Relaxed structures: BiSb5Se2Te7

One point defect at a time was put into BiSb5Se2Te7: Te-on-Sb antisite (site 4 of 5); Sb vacancy (site 5 of 5). The perfect cell has 45 atoms. Its lattice was held, and the atoms relaxed.

BiSb5Se2Te7 (P3m1), relaxed in r2SCAN+D3(BJ):
{"group": "P3m1", "cell": {"a": 4.242, "c": 30.556}, "sites": [["Bi", "1c", "2/3", "1/3", 0.7244], ["Sb", "1a", 0, 0, 0.3951], ["Sb", "1a", 0, 0, 0.59], ["Sb", "1b", "1/3", "2/3", 0.0688], ["Sb", "1b", "1/3", "2/3", 0.2798], ["Sb", "1c", "2/3", "1/3", 0.9384], ["Se", "1c", "2/3", "1/3", 0.337], ["Se", "1c", "2/3", "1/3", 0.5438], ["Te", "1a", 0, 0, 0.0033], ["Te", "1a", 0, 0, 0.2237], ["Te", "1a", 0, 0, 0.7831], ["Te", "1b", "1/3", "2/3", 0.4507], ["Te", "1b", "1/3", "2/3", 0.6549], ["Te", "1b", "1/3", "2/3", 0.8824], ["Te", "1c", "2/3", "1/3", 0.1246]]}

BiSb5Se2Te7 (P3m1), relaxed in rVV10:
{"group": "P3m1", "cell": {"a": 4.348, "c": 30.271}, "sites": [["Bi", "1c", "2/3", "1/3", 0.274], ["Sb", "1a", 0, 0, 0.4117], ["Sb", "1a", 0, 0, 0.6028], ["Sb", "1b", "1/3", "2/3", 0.7218], ["Sb", "1b", "1/3", "2/3", 0.9294], ["Sb", "1c", "2/3", "1/3", 0.0636], ["Se", "1c", "2/3", "1/3", 0.4595], ["Se", "1c", "2/3", "1/3", 0.6629], ["Te", "1a", 0, 0, 0.214], ["Te", "1a", 0, 0, 0.7792], ["Te", "1a", 0, 0, 0.997], ["Te", "1b", "1/3", "2/3", 0.121], ["Te", "1b", "1/3", "2/3", 0.345], ["Te", "1b", "1/3", "2/3", 0.546], ["Te", "1c", "2/3", "1/3", 0.8722]]}

A neutral Te-on-Sb antisite (site 4 of 5) in BiSb5Se2Te7 (P3m1), 45-atom cell, relaxed in r2SCAN+D3(BJ):
{"group": "P31m", "cell": {"a": 7.348, "c": 30.556}, "sites": [["Bi", "3c", 0, 0.667, 0.7241], ["Sb", "1a", 0, 0, 0.0698], ["Sb", "2b", "1/3", "2/3", 0.07], ["Sb", "2b", "1/3", "2/3", 0.2797], ["Sb", "3c", 0, 0.3335, 0.3939], ["Sb", "3c", 0, 0.3336, 0.5896], ["Sb", "3c", 0, 0.6668, 0.9397], ["Se", "3c", 0, 0.6638, 0.3359], ["Se", "3c", 0, 0.6662, 0.5432], ["Te", "1a", 0, 0, 0.2792], ["Te", "1a", 0, 0, 0.4497], ["Te", "1a", 0, 0, 0.6546], ["Te", "1a", 0, 0, 0.8836], ["Te", "2b", "1/3", "2/3", 0.4489], ["Te", "2b", "1/3", "2/3", 0.6544], ["Te", "2b", "1/3", "2/3", 0.8838], ["Te", "3c", 0, 0.3331, 0.0047], ["Te", "3c", 0, 0.3332, 0.7829], ["Te", "3c", 0, 0.3352, 0.223], ["Te", "3c", 0, 0.6653, 0.1261]]}

A neutral Te-on-Sb antisite (site 4 of 5) in BiSb5Se2Te7 (P3m1), 45-atom cell, relaxed in rVV10:
{"group": "P31m", "cell": {"a": 7.532, "c": 30.271}, "sites": [["Bi", "3c", 0, 0.6669, 0.7257], ["Sb", "1a", 0, 0, 0.0712], ["Sb", "2b", "1/3", "2/3", 0.0715], ["Sb", "2b", "1/3", "2/3", 0.279], ["Sb", "3c", 0, 0.3335, 0.5878], ["Sb", "3c", 0, 0.3342, 0.3971], ["Sb", "3c", 0, 0.6667, 0.9371], ["Se", "3c", 0, 0.6652, 0.336], ["Se", "3c", 0, 0.6667, 0.5399], ["Te", "1a", 0, 0, 0.2763], ["Te", "1a", 0, 0, 0.4537], ["Te", "1a", 0, 0, 0.6546], ["Te", "1a", 0, 0, 0.8798], ["Te", "2b", "1/3", "2/3", 0.4534], ["Te", "2b", "1/3", "2/3", 0.6545], ["Te", "2b", "1/3", "2/3", 0.8799], ["Te", "3c", 0, 0.3324, 0.0043], ["Te", "3c", 0, 0.3332, 0.7857], ["Te", "3c", 0, 0.3369, 0.22], ["Te", "3c", 0, 0.6645, 0.129]]}

A neutral Sb vacancy (site 5 of 5) in BiSb5Se2Te7 (P3m1), 45-atom cell, relaxed in r2SCAN+D3(BJ):
{"group": "P31m", "cell": {"a": 7.348, "c": 30.556}, "sites": [["Bi", "1a", 0, 0, 0.7271], ["Bi", "2b", "1/3", "2/3", 0.7277], ["Sb", "2b", "1/3", "2/3", 0.9315], ["Sb", "3c", 0, 0.3332, 0.2787], ["Sb", "3c", 0, 0.3393, 0.0648], ["Sb", "3c", 0, 0.6662, 0.3949], ["Sb", "3c", 0, 0.6667, 0.592], ["Se", "1a", 0, 0, 0.3364], ["Se", "1a", 0, 0, 0.5453], ["Se", "2b", "1/3", "2/3", 0.3368], ["Se", "2b", "1/3", "2/3", 0.5453], ["Te", "1a", 0, 0, 0.122], ["Te", "2b", "1/3", "2/3", 0.1229], ["Te", "3c", 0, 0.3333, 0.4509], ["Te", "3c", 0, 0.3334, 0.8838], ["Te", "3c", 0, 0.3345, 0.6568], ["Te", "3c", 0, 0.6673, 0.2225], ["Te", "3c", 0, 0.6686, 0.7861], ["Te", "3c", 0, 0.6696, 0.0043]]}

A neutral Sb vacancy (site 5 of 5) in BiSb5Se2Te7 (P3m1), 45-atom cell, relaxed in rVV10:
{"group": "P31m", "cell": {"a": 7.532, "c": 30.271}, "sites": [["Bi", "1a", 0, 0, 0.7297], ["Bi", "2b", "1/3", "2/3", 0.7297], ["Sb", "2b", "1/3", "2/3", 0.9293], ["Sb", "3c", 0, 0.333, 0.277], ["Sb", "3c", 0, 0.3405, 0.0655], ["Sb", "3c", 0, 0.6659, 0.3973], ["Sb", "3c", 0, 0.6666, 0.5904], ["Se", "1a", 0, 0, 0.3366], ["Se", "1a", 0, 0, 0.5418], ["Se", "2b", "1/3", "2/3", 0.3372], ["Se", "2b", "1/3", "2/3", 0.542], ["Te", "1a", 0, 0, 0.1246], ["Te", "2b", "1/3", "2/3", 0.1251], ["Te", "3c", 0, 0.3212, 0.881], ["Te", "3c", 0, 0.3332, 0.4546], ["Te", "3c", 0, 0.3338, 0.657], ["Te", "3c", 0, 0.666, 0.7898], ["Te", "3c", 0, 0.668, 0.2193], ["Te", "3c", 0, 0.6701, 0.0029]]}
